Tetragonal TaNiGa2 from first principles

This crystal was derived from TaCuGa2 (P4/mmm) by replacing Cu by Ni.

Structure relaxed by r2SCAN in the program VASP. Also run on that structure: RPA@r2SCAN (VASP). Relaxed separately: the hybrid HSE06 (VASP) and PBEsol (GPAW).

Computing times, on virtual CPUs of a shared Intel Xeon server
Method | k-points | One run
r2SCAN (VASP) | 9×9×10 | not given
r2SCAN (GPAW) | 9×9×10 | 3.3 min on 2 CPUs
PBEsol (GPAW) | 9×9×10 | 63 s on 2 CPUs
MS2 (VASP) | 9×9×10 | not given
TM (VASP) | 9×9×10 | not given
HSE06 (VASP) | 8×8×8 | not given
RPA@r2SCAN (VASP) | n/a | not given
One run is the wall time to compute the 4-atom cell from scratch, at fixed geometry with those k-points, plus any analysis of its bands, orbitals and charges, which differs between methods. HSE06 (VASP) takes its exact exchange from every second k-point along each axis. The RPA's time for a cell covers about twenty starts of its program, on the primitive cell and several k-meshes, which count as one run.

The properties listed below are for a state with no moment on Ni. The RPA's numerical error is about 5 meV per atom in a crystal with a clear gap and 15 in one without, or at times three times that, so it doesn't resolve smaller differences. Its formation energies count from magnetic elements whose own energies can be 0.1 to 0.2 eV per atom off. The Fermi velocity is from interpolated bands, which at times puts it 10 to 20% too low. HSE06 tends to make a metal's bands too wide and its moments too large, so a GGA is often nearer to measurement. The density of states is a broadened average over interpolated bands, and can be 20% or more from the value at the Fermi level itself.

The crystal is tetragonal (P4/mmm). Its primitive cell in POSCAR format:
TaNiGa2
1.0
3.8688 0 0
0 3.8688 0
0 0 3.7965
Ni Ga Ta
1 2 1
Direct
0.5 0.5 0
0 0.5 0.5
0.5 0 0.5
0 0 0

Property | Method and value
Formation energy (eV/atom) | r2SCAN gives −0.268, HSE06 gives −0.297, PBEsol gives −0.286, RPA@r2SCAN gives −0.294
Volume per atom (Å³) | r2SCAN gives 14.21, HSE06 gives 14.28, PBEsol gives 14.16
Bulk modulus (GPa) | r2SCAN gives 174, PBEsol gives 177
Density of states at E_F (states/eV per atom) | r2SCAN gives 0.49, HSE06 gives 0.34, PBEsol gives 0.51
Shear modulus (GPa) | r2SCAN gives 82, PBEsol gives 81
Debye temperature from elasticity (K) | r2SCAN gives 373, PBEsol gives 371
Highest phonon at Γ (cm⁻¹) | PBEsol gives 254
Mean Fermi velocity (10⁵ m/s) | r2SCAN gives 4.4, HSE06 gives 6.6, PBEsol gives 4.3

It has no band gap in r2SCAN, and the states at the Fermi level are mainly Ni d and Ta d. It has none in HSE06 either.

At 0 K, PBEsol finds no imaginary vibration at the zone centre.